Relaxed structures: Ba2Au

In Ba2Au, every Au atom was replaced by Cu, Rh or Ag. Each began in the structure of Ba2Au, and the atoms and the lattice relaxed within its symmetry.

Ba2Au (P-3m1), relaxed in LDA (VASP):
{"group": "P-3m1", "cell": {"a": 4.618, "c": 7.253}, "sites": [["Au", "1a", 0, 0, 0], ["Ba", "2d", "1/3", "2/3", 0.2332]]}

Ba2Au (P-3m1), relaxed in SOGGA (VASP):
{"group": "P-3m1", "cell": {"a": 4.651, "c": 7.431}, "sites": [["Au", "1a", 0, 0, 0], ["Ba", "2d", "1/3", "2/3", 0.2318]]}

Ba2Au (P-3m1), relaxed in HISS+SOC (our DFT code):
{"group": "P-3m1", "cell": {"a": 4.797, "c": 7.817}, "sites": [["Au", "1a", 0, 0, 0], ["Ba", "2d", "1/3", "2/3", 0.226]]}

Ba2Au (P-3m1), relaxed in WC (SIESTA):
{"group": "P-3m1", "cell": {"a": 4.613, "c": 7.35}, "sites": [["Au", "1a", 0, 0, 0], ["Ba", "2d", "1/3", "2/3", 0.2409]]}

Ba2Cu (P-3m1), relaxed in r2SCAN (our DFT code):
{"group": "P-3m1", "cell": {"a": 4.699, "c": 7.678}, "sites": [["Ba", "2d", "1/3", "2/3", 0.2289], ["Cu", "1a", 0, 0, 0]]}

Ba2Cu (P-3m1), relaxed in PBEsol (our DFT code):
{"group": "P-3m1", "cell": {"a": 4.59, "c": 7.377}, "sites": [["Ba", "2d", "1/3", "2/3", 0.2315], ["Cu", "1a", 0, 0, 0]]}

Ba2Cu (P-3m1), relaxed in LDA (VASP):
{"group": "P-3m1", "cell": {"a": 4.513, "c": 7.171}, "sites": [["Ba", "2d", "1/3", "2/3", 0.2334], ["Cu", "1a", 0, 0, 0]]}

Ba2Cu (P-3m1), relaxed in SOGGA (VASP):
{"group": "P-3m1", "cell": {"a": 4.567, "c": 7.376}, "sites": [["Ba", "2d", "1/3", "2/3", 0.2328], ["Cu", "1a", 0, 0, 0]]}

Ba2Cu (P-3m1), relaxed in HSE06 (our DFT code):
{"group": "P-3m1", "cell": {"a": 4.746, "c": 7.764}, "sites": [["Ba", "2d", "1/3", "2/3", 0.2307], ["Cu", "1a", 0, 0, 0]]}

Ba2Cu (P-3m1), relaxed in HISS+SOC (our DFT code):
{"group": "P-3m1", "cell": {"a": 4.764, "c": 7.789}, "sites": [["Ba", "2d", "1/3", "2/3", 0.2317], ["Cu", "1a", 0, 0, 0]]}

Ba2Rh (P-3m1), relaxed in PBEsol (our DFT code):
{"group": "P-3m1", "cell": {"a": 4.39, "c": 7.201}, "sites": [["Ba", "2d", "1/3", "2/3", 0.2227], ["Rh", "1a", 0, 0, 0]]}

Ba2Rh (P-3m1), relaxed in LDA (VASP):
{"group": "P-3m1", "cell": {"a": 4.318, "c": 6.974}, "sites": [["Ba", "2d", "1/3", "2/3", 0.2285], ["Rh", "1a", 0, 0, 0]]}

Ba2Rh (P-3m1), relaxed in SOGGA (VASP):
{"group": "P-3m1", "cell": {"a": 4.355, "c": 7.157}, "sites": [["Ba", "2d", "1/3", "2/3", 0.2247], ["Rh", "1a", 0, 0, 0]]}

Ba2Rh (P-3m1), relaxed in HSE06 (our DFT code):
{"group": "P-3m1", "cell": {"a": 4.514, "c": 7.558}, "sites": [["Ba", "2d", "1/3", "2/3", 0.2121], ["Rh", "1a", 0, 0, 0]]}

Ba2Rh (P-3m1), relaxed in HISS+SOC (our DFT code):
{"group": "P-3m1", "cell": {"a": 4.526, "c": 7.573}, "sites": [["Ba", "2d", "1/3", "2/3", 0.2118], ["Rh", "1a", 0, 0, 0]]}

Ba2Ag (P-3m1), relaxed in LDA (VASP):
{"group": "P-3m1", "cell": {"a": 4.665, "c": 7.291}, "sites": [["Ag", "1a", 0, 0, 0], ["Ba", "2d", "1/3", "2/3", 0.2394]]}

Ba2Ag (P-3m1), relaxed in SOGGA (VASP):
{"group": "P-3m1", "cell": {"a": 4.707, "c": 7.523}, "sites": [["Ag", "1a", 0, 0, 0], ["Ba", "2d", "1/3", "2/3", 0.2391]]}

Ba2Ag (P-3m1), relaxed in HISS+SOC (our DFT code):
{"group": "P-3m1", "cell": {"a": 4.905, "c": 7.867}, "sites": [["Ag", "1a", 0, 0, 0], ["Ba", "2d", "1/3", "2/3", 0.2376]]}

Ba2Ag (P-3m1), relaxed in WC (SIESTA):
{"group": "P-3m1", "cell": {"a": 4.631, "c": 7.429}, "sites": [["Ag", "1a", 0, 0, 0], ["Ba", "2d", "1/3", "2/3", 0.2466]]}

Ba2Rh (P-3m1), held on the lattice of Ba2Au, relaxed in r2SCAN (our DFT code):
{"group": "P-3m1", "cell": {"a": 4.767, "c": 7.697}, "sites": [["Ba", "2d", "1/3", "2/3", 0.1974], ["Rh", "1a", 0, 0, 0]]}

Ba2Rh (P-3m1), held on the lattice of Ba2Au, relaxed in PBEsol (our DFT code):
{"group": "P-3m1", "cell": {"a": 4.681, "c": 7.442}, "sites": [["Ba", "2d", "1/3", "2/3", 0.2021], ["Rh", "1a", 0, 0, 0]]}

Ba2Rh (P-3m1), held on the lattice of Ba2Au, relaxed in LDA (VASP):
{"group": "P-3m1", "cell": {"a": 4.617, "c": 7.25}, "sites": [["Ba", "2d", "1/3", "2/3", 0.2055], ["Rh", "1a", 0, 0, 0]]}

Ba2Rh (P-3m1), held on the lattice of Ba2Au, relaxed in SOGGA (VASP):
{"group": "P-3m1", "cell": {"a": 4.652, "c": 7.43}, "sites": [["Ba", "2d", "1/3", "2/3", 0.2031], ["Rh", "1a", 0, 0, 0]]}

Ba2Rh (P-3m1), held on the lattice of Ba2Au, relaxed in HSE06 (our DFT code):
{"group": "P-3m1", "cell": {"a": 4.794, "c": 7.781}, "sites": [["Ba", "2d", "1/3", "2/3", 0.1955], ["Rh", "1a", 0, 0, 0]]}

Ba2Rh (P-3m1), held on the lattice of Ba2Au, relaxed in HISS+SOC (our DFT code):
{"group": "P-3m1", "cell": {"a": 4.797, "c": 7.815}, "sites": [["Ba", "2d", "1/3", "2/3", 0.1952], ["Rh", "1a", 0, 0, 0]]}
